Crystal record: V2AgB2 (Cmcm)

The starting structure is that of Cr2IrB2 (Cmcm), with Cr replaced by V, and Ir replaced by Ag.

Method
VASP relaxed the atoms and the lattice in PBE, with PBE PAW potentials (B, V_pv, Ag), a 520 eV cutoff, Gaussian smearing of 0.1 eV and 9×9×2 k-points along the computed cell's own vectors. The spins are collinear and spin–orbit coupling is left out, so no moment has an orbital part. An atom's moment is the part within a sphere round it, so the atoms' moments needn't add up to the cell's.

Computing times, on virtual CPUs of a shared Intel Xeon server
Method | k-points | Work | Runs | Total CPU time
PBE (VASP) | 9×9×2 | 1 cell of 20 atoms, relaxed | 5 | 4.4 h
A total includes any relaxation, mostly from another method's geometry, and further runs for band edges, spin states, other properties or references, whose cells and meshes can differ.

The PBE formation energy is against the pure elements, each relaxed by the same method, and has no fitted corrections. In a test on known compounds, such values lay typically 0.05 eV per atom from measured enthalpies, and over 0.18 in one case of ten. It doesn't show whether the crystal is stable against other compounds.

Structure
The crystal is orthorhombic, Cmcm (No. 63), with a = 3.132 Å, b = 10.384 Å, c = 13.390 Å. These and the sites are of the conventional cell, and the computed one has 20 atoms.

Element | Site | Position | Spin moment in PBE (μB)
B | 8f | 0, 0.2073, 0.1246 | 0.00
B | 8f | 0, 0.3564, 0.1839 | 0.00
V | 8f | 0, 0.1739, 0.5593 | 0.00
V | 4c | 0, 0.0079, 3/4 | 0.00
V | 4c | 0, 0.7238, 1/4 | 0.00
Ag | 8f | 0, 0.5528, 0.0908 | 0.00

Results
Net spin moment of the 20-atom cell: PBE gives 0.00 μB
Formation energy: PBE gives −0.219 eV/atom
Volume: PBE gives 10.89 Å³ per atom

In PBE the state given has no atom with a moment of 0.1 μB or more, and no gap or one of under 0.1 eV. Its spins started with sizes of 2.5 μB on V. The crystal was first relaxed from a start with parallel spins, and two other patterns of signs were then tried at that geometry. Both ended with much the same moments as the first. An order that wasn't tried may lie lower. The relaxation kept the symmetry of the atoms and their starting spins. Any distortions of under 0.02 Å were then averaged out.